Relaxed structures: Ga4TeSe2S

In Ga4TeSe2S, every Ga atom was replaced by Al or In. Each began in the structure of Ga4TeSe2S, and the atoms and the lattice relaxed within its symmetry.

Ga4TeSe2S (P3m1), relaxed in PBE+D3(BJ) (VASP):
{"group": "P3m1", "cell": {"a": 3.81, "c": 15.972}, "sites": [["Ga", "1a", 0, 0, 0.6685], ["Ga", "1a", 0, 0, 0.8208], ["Ga", "1c", "2/3", "1/3", 0.1723], ["Ga", "1c", "2/3", "1/3", 0.3258], ["S", "1a", 0, 0, 0.1104], ["Se", "1a", 0, 0, 0.3982], ["Se", "1c", "2/3", "1/3", 0.5954], ["Te", "1c", "2/3", "1/3", 0.9086]]}

Al4TeSe2S (P3m1), held on the lattice of Ga4TeSe2S, relaxed in PBE+D3(BJ) (VASP):
{"group": "P3m1", "cell": {"a": 3.809, "c": 15.971}, "sites": [["Al", "1a", 0, 0, 0.6645], ["Al", "1a", 0, 0, 0.8238], ["Al", "1c", "2/3", "1/3", 0.1685], ["Al", "1c", "2/3", "1/3", 0.3283], ["S", "1a", 0, 0, 0.1103], ["Se", "1a", 0, 0, 0.3989], ["Se", "1c", "2/3", "1/3", 0.5938], ["Te", "1c", "2/3", "1/3", 0.9118]]}
